Relaxed structures: GeBi2I2

Biaxial strain was applied to GeBi2I2 in the (0001) plane. Positive strain is tensile. Indices refer to the conventional cell of the ordered crystal (R-3m). The atoms and the rest of the lattice relaxed, so that the only stress is the imposed one.

GeBi2I2 (R-3m), -2.4% biaxial strain in the (0001) plane, relaxed in PBE+D3(BJ) (VASP):
{"group": "R-3m", "cell": {"a": 4.199, "c": 31.967}, "sites": [["Bi", "6c", 0, 0, 0.3828], ["Ge", "3a", 0, 0, 0], ["I", "6c", 0, 0, 0.2165]]}

GeBi2I2 (R-3m), -1.2% biaxial strain in the (0001) plane, relaxed in PBE+D3(BJ) (VASP):
{"group": "R-3m", "cell": {"a": 4.251, "c": 31.667}, "sites": [["Bi", "6c", 0, 0, 0.3827], ["Ge", "3a", 0, 0, 0], ["I", "6c", 0, 0, 0.2167]]}

GeBi2I2 (R-3m), +1.2% biaxial strain in the (0001) plane, relaxed in PBE+D3(BJ) (VASP):
{"group": "R-3m", "cell": {"a": 4.354, "c": 31.066}, "sites": [["Bi", "6c", 0, 0, 0.3824], ["Ge", "3a", 0, 0, 0], ["I", "6c", 0, 0, 0.2171]]}

GeBi2I2 (R-3m), +2.4% biaxial strain in the (0001) plane, relaxed in PBE+D3(BJ) (VASP):
{"group": "R-3m", "cell": {"a": 4.405, "c": 30.766}, "sites": [["Bi", "6c", 0, 0, 0.3822], ["Ge", "3a", 0, 0, 0], ["I", "6c", 0, 0, 0.2173]]}

GeBi2I2 (R-3m), +2.4% biaxial strain in the (0001) plane, other dimensions held, relaxed in PBE+D3(BJ) (VASP):
{"group": "R-3m", "cell": {"a": 4.405, "c": 31.369}, "sites": [["Bi", "6c", 0, 0, 0.3816], ["Ge", "3a", 0, 0, 0], ["I", "6c", 0, 0, 0.2189]]}
